Computed properties of Sr3FeSn2O9 (P-3m1)

The starting structure is a calculated one from the Alexandria database (agm004672516).

The geometry is from r2SCAN (our DFT code, 500 eV cutoff) under symmetry constraints. Values from the hybrid HSE06 (our DFT code) and PBEsol (VASP) follow a separate relaxation.

Computing times, on virtual CPUs of a shared AMD EPYC server
Method | k-points | One run
r2SCAN (our DFT code) | 6×6×4 | 2.1 min on 1 CPU
r2SCAN (VASP) | 6×6×4 | not given
PBEsol (VASP) | 6×6×4 | not given
MS-PBEl (VASP) | 6×6×4 | not given
r2SCAN+rVV10 (our DFT code) | 6×6×4 | 33 s on 6 CPUs
HSE06 (our DFT code) | 6×6×4 | 69 s on 8 CPUs
HISS (our DFT code) | 6×6×4 | 71 s on 8 CPUs
One run is the wall time to compute the 15-atom cell from scratch, at fixed geometry with those k-points, plus any analysis of its bands, orbitals and charges, which differs between methods.

A machine-learned potential finds that this structure, once disturbed, distorts and gains at least 14 meV per atom. HSE06 tends to make a metal's bands too wide and its moments too large, so a GGA is often nearer to measurement. The density of states is a broadened average over interpolated bands, and can be 20% or more from the value at the Fermi level itself. The spins were started parallel, and another order may lie lower.

Property | r2SCAN | HSE06 | PBEsol
Formation energy (eV/atom) | −2.354 | −2.132 | −2.191
Spin moment per atom (μB) | 0.27 | 0.27 | 0.26
Volume per atom (Å³) | 12.70 | 12.70 | 12.67
Density of states within 0.4 eV of E_F (states/eV per atom) | 0.09 | 0.07 | 0.27

It has no band gap in r2SCAN, and the states at the Fermi level are mainly O p and Fe d. It has none in HSE06 or HISS either. PBEsol+DMFT in the program w2dynamics has no result, as its Monte Carlo chains stayed in different states.

At 0 K, the machine-learned potential MACE-MPA-0 finds it unstable, with imaginary vibration at the zone centre (down to 117i cm⁻¹).

The crystal is trigonal (P-3m1). Its primitive cell in extended XYZ format, in Å:
15
Lattice="5.6364 0 0 -2.8182 4.8813 0 0 0 6.9247" pbc="T T T"
O 2.818 0 0
O -1.409 2.441 0
O 1.409 2.441 0
O -1.447 4.09 4.563
O 4.266 0.791 2.361
O 0 1.583 4.563
O 2.818 3.298 2.361
O 1.447 4.09 4.563
O 1.371 0.791 2.361
Fe 0 0 3.462
Sr 0 0 0
Sr 0 3.254 2.359
Sr 2.818 1.627 4.566
Sn 0 3.254 5.737
Sn 2.818 1.627 1.188